Ba4AgHgAu2 (Pmmn)

Ba4AgHgAu2 was modelled from Ba2HgCd (Fm-3m) by replacing Cd by Au, then making a 2 + 2 superlattice of Hg and Ag (110) planes.

Method
The geometry is from PBE (GPAW, 550 eV cutoff) under symmetry constraints. Values from the machine-learned potential MACE-MPA-0 follow a separate relaxation.

Computing times, on virtual CPUs of a shared server
Method | k-points | One run
PBE (GPAW) | 6×4×3 | 4 min on 8 CPUs
MACE-MPA-0 | n/a | under 1 s on 1 CPU
One run is the wall time to compute the 16-atom cell from scratch, at fixed geometry with those k-points, plus any analysis of its bands, orbitals and charges, which differs between methods.

The density of states is a broadened average over interpolated bands, and can be 20% or more from the value at the Fermi level itself.

Properties
Property | PBE | MACE-MPA-0
Formation energy (eV/atom) | −0.531 | −0.521
Volume per atom (Å³) | 34.48 | 34.73
Bulk modulus (GPa) | n/a | 23
Density of states within 0.4 eV of E_F (states/eV per atom) | 0.83 | n/a

It has no band gap in PBE.

Stability
At 0 K, MACE-MPA-0 finds no imaginary vibration in a supercell of 64 atoms.

Structure
The crystal is orthorhombic (Pmmn). Its primitive cell in extended XYZ format, in Å:
16
Lattice="5.8187 0 0 0 8.1594 0 0 0 11.6185" pbc="T T T"
Au 0 4.08 11.601
Au 0 4.08 5.828
Au 2.909 0 2.922
Au 2.909 0 8.695
Ba 2.909 6.129 0.026
Ba 2.909 6.107 5.785
Ba 0 2.05 2.879
Ba 0 2.027 8.738
Ba 2.909 2.03 0.026
Ba 2.909 2.053 5.785
Ba 0 6.11 2.879
Ba 0 6.132 8.738
Ag 0 0 0.021
Ag 2.909 4.08 2.884
Hg 0 0 5.783
Hg 2.909 4.08 8.74